Relaxed structures: NiZnInSb

In NiZnInSb, every Sb atom was replaced by P, As or Sn. Each began in the structure of NiZnInSb, and the atoms and the lattice relaxed within its symmetry.

NiZnInAs (P3m1), held on the lattice of NiZnInSb, relaxed in PBE (VASP):
{"group": "P3m1", "cell": {"a": 4.242, "c": 5.082}, "sites": [["As", "1c", "2/3", "1/3", 0.8131], ["In", "1b", "1/3", "2/3", 0.1917], ["Ni", "1a", 0, 0, 0.9906], ["Zn", "1a", 0, 0, 0.5046]]}
